Relaxed structures: Co2Ge

In Co2Ge, every Co atom was replaced by Ni, Pd or Pt. Each began in the structure of Co2Ge, and the atoms and the lattice relaxed within its symmetry.

Pt2Ge (P63/mmc), held on the lattice of Co2Ge, relaxed in PBE (Quantum ESPRESSO):
{"group": "P6_3/mmc", "cell": {"a": 3.995, "c": 5.0}, "sites": [["Ge", "2c", "1/3", "2/3", 0.25], ["Pt", "2a", 0, 0, 0], ["Pt", "2d", "1/3", "2/3", 0.75]]}
